Relaxed structures: InAlSe2

One point defect at a time was put into InAlSe2: Al vacancy (site 3 of 3); Se vacancy (site 1 of 6); Al-on-In antisite (site 1 of 3). The perfect cell has 36 atoms. Its lattice was held, and the atoms relaxed.

InAlSe2 (Cm), relaxed in PBE+D3(BJ):
{"group": "Cm", "cell": {"a": 11.367, "b": 3.941, "c": 13.631, "beta": 110.32}, "sites": [["Al", "2a", 0.1142, 0, 0.9905], ["Al", "2a", 0.1315, 0, 0.6683], ["Al", "2a", 0.3812, 0.5, 0.9976], ["In", "2a", 0.1056, 0, 0.3055], ["In", "2a", 0.3857, 0.5, 0.345], ["In", "2a", 0.4037, 0.5, 0.6889], ["Se", "2a", 0.1504, 0.5, 0.8887], ["Se", "2a", 0.152, 0.5, 0.5654], ["Se", "2a", 0.1575, 0.5, 0.1949], ["Se", "2a", 0.3336, 0, 0.4551], ["Se", "2a", 0.3402, 0, 0.8006], ["Se", "2a", 0.3443, 0, 0.0996]]}

A neutral Se vacancy (site 1 of 6) in InAlSe2 (Cm), 36-atom cell, relaxed in PBE+D3(BJ):
35
Lattice="5.6833 5.9116 0.0646 -5.6833 5.9116 -0.0646 -4.8793 0 12.728" pbc="T T T"
Al -4.311 5.912 0
Al 1.176 3.465 0.41
Al 1.176 8.358 0.41
Se 3.431 4.054 1.235
Se 3.431 7.769 1.235
Se -2.206 5.912 1.342
Se 0.827 1.958 2.486
Se 0.836 5.912 2.522
Se 0.827 9.865 2.486
In -0.379 3.965 4.007
In -0.379 7.858 4.007
Al -3.05 3.914 4.065
In -6.146 5.912 4.102
Al -3.05 7.91 4.065
Al 2.526 5.912 4.238
Se -3.753 5.912 5.366
Se -3.785 2.012 5.464
Se -3.785 9.811 5.464
Se -0.564 5.912 6.85
Se -6.386 4.02 6.961
Se -6.386 7.804 6.961
In -1.937 3.997 8.161
In -1.937 7.826 8.161
In -7.476 5.912 8.496
In 1.124 5.912 8.998
In -4.593 3.774 9.052
In -4.593 8.05 9.052
Se -0.297 4.143 10.452
Se -5.558 5.912 10.518
Se -0.297 7.68 10.452
Se -2.704 1.947 11.435
Se -2.704 9.876 11.435
Al -0.411 5.912 12.545
Al -6.252 3.968 12.659
Al -6.252 7.855 12.659

A neutral Al-on-In antisite (site 1 of 3) in InAlSe2 (Cm), 36-atom cell, relaxed in PBE+D3(BJ):
36
Lattice="5.6833 5.9116 0.0646 -5.6833 5.9116 -0.0646 -4.8793 0 12.728" pbc="T T T"
Al 1.363 3.946 0.03
Al 1.363 7.877 0.03
Al -1.318 3.949 0.113
Al -1.318 7.874 0.113
Al 4.364 5.912 0.158
Se -2.232 1.968 1.389
Se -2.244 5.912 1.39
Se -2.232 9.856 1.389
Se 0.857 1.963 2.572
Se 0.854 5.912 2.577
Se 0.857 9.86 2.572
In -6.105 5.912 3.928
In -0.418 3.929 3.975
In -0.418 7.894 3.975
Al -3.106 3.941 4.224
Al -3.106 7.882 4.224
Al 2.565 5.912 4.304
Se -3.863 1.981 5.532
Se -3.831 5.912 5.536
Se -3.863 9.842 5.532
Se -0.85 1.918 6.993
Se -0.656 5.912 7.011
Se -0.85 9.906 6.993
In -1.898 3.947 8.351
In -7.81 5.912 8.388
In -1.898 7.876 8.351
In -4.611 3.978 8.769
In -4.611 7.845 8.769
Al 0.9 5.912 8.906
Se -5.625 1.889 10.146
Se -5.625 9.934 10.146
Se -5.748 5.912 10.211
Se -2.579 1.987 11.46
Se -2.605 5.912 11.467
Se -2.579 9.836 11.46
Al -9.193 5.912 12.667
